Relaxed structures: MoSiC2

In MoSiC2, one C atom in 16 (next to 4 Mo) was replaced by N, P or As. All runs used one cell of 32 atoms, in which the atoms and the lattice relaxed.

MoSiC2 (P3m1), relaxed in LDA (VASP):
{"group": "P3m1", "cell": {"a": 3.08, "c": 10.928}, "sites": [["C", "1a", 0, 0, 0.2473], ["C", "1b", "1/3", "2/3", 0.0178], ["C", "1b", "1/3", "2/3", 0.4734], ["C", "1c", "2/3", "1/3", 0.7437], ["Mo", "1b", "1/3", "2/3", 0.8259], ["Mo", "1c", "2/3", "1/3", 0.5666], ["Si", "1a", 0, 0, 0.0718], ["Si", "1b", "1/3", "2/3", 0.3014]]}

N substituting for C (next to 4 Mo) in MoSiC2 (P3m1), 1 in 16, relaxed in LDA (VASP):
{"group": "P3m1", "cell": {"a": 6.154, "c": 10.912}, "sites": [["C", "1b", "1/3", "2/3", 0.522], ["C", "1b", "1/3", "2/3", 0.9832], ["C", "1c", "2/3", "1/3", 0.7537], ["C", "3d", 0.1672, 0.3344, 0.7526], ["C", "3d", 0.3332, 0.1666, 0.9823], ["C", "3d", 0.338, 0.169, 0.5278], ["C", "3d", 0.5041, 0.0082, 0.2517], ["Mo", "1a", 0, 0, 0.4414], ["Mo", "1b", "1/3", "2/3", 0.1757], ["Mo", "3d", 0.3171, 0.1585, 0.1741], ["Mo", "3d", 0.5008, 0.0016, 0.43], ["N", "1a", 0, 0, 0.268], ["Si", "1b", "1/3", "2/3", 0.6963], ["Si", "1c", "2/3", "1/3", 0.9294], ["Si", "3d", 0.1669, 0.3337, 0.9283], ["Si", "3d", 0.3334, 0.1667, 0.6993]]}

P substituting for C (next to 4 Mo) in MoSiC2 (P3m1), 1 in 16, relaxed in LDA (VASP):
{"group": "P3m1", "cell": {"a": 6.141, "c": 11.202}, "sites": [["C", "1b", "1/3", "2/3", 0.5224], ["C", "1b", "1/3", "2/3", 0.98], ["C", "1c", "2/3", "1/3", 0.7558], ["C", "3d", 0.0037, 0.5019, 0.2543], ["C", "3d", 0.1678, 0.3356, 0.7518], ["C", "3d", 0.3314, 0.1657, 0.9754], ["C", "3d", 0.3538, 0.1769, 0.5343], ["Mo", "1a", 0, 0, 0.4792], ["Mo", "1b", "1/3", "2/3", 0.1701], ["Mo", "3d", 0.3571, 0.1785, 0.1616], ["Mo", "3d", 0.5038, 0.0075, 0.4304], ["P", "1a", 0, 0, 0.28], ["Si", "1b", "1/3", "2/3", 0.6928], ["Si", "1c", "2/3", "1/3", 0.9263], ["Si", "3d", 0.1676, 0.3352, 0.9239], ["Si", "3d", 0.3356, 0.1678, 0.7021]]}

As substituting for C (next to 4 Mo) in MoSiC2 (P3m1), 1 in 16, relaxed in LDA (VASP):
{"group": "P3m1", "cell": {"a": 6.164, "c": 11.23}, "sites": [["As", "1a", 0, 0, 0.2807], ["C", "1b", "1/3", "2/3", 0.5245], ["C", "1b", "1/3", "2/3", 0.9799], ["C", "1c", "2/3", "1/3", 0.7556], ["C", "3d", 0.0073, 0.5036, 0.2554], ["C", "3d", 0.1677, 0.3354, 0.7517], ["C", "3d", 0.3307, 0.1654, 0.9736], ["C", "3d", 0.358, 0.179, 0.5341], ["Mo", "1a", 0, 0, 0.4876], ["Mo", "1b", "1/3", "2/3", 0.1712], ["Mo", "3d", 0.3775, 0.1888, 0.1578], ["Mo", "3d", 0.5016, 0.0032, 0.4315], ["Si", "1b", "1/3", "2/3", 0.6934], ["Si", "1c", "2/3", "1/3", 0.926], ["Si", "3d", 0.1681, 0.3362, 0.9235], ["Si", "3d", 0.3362, 0.1681, 0.7022]]}
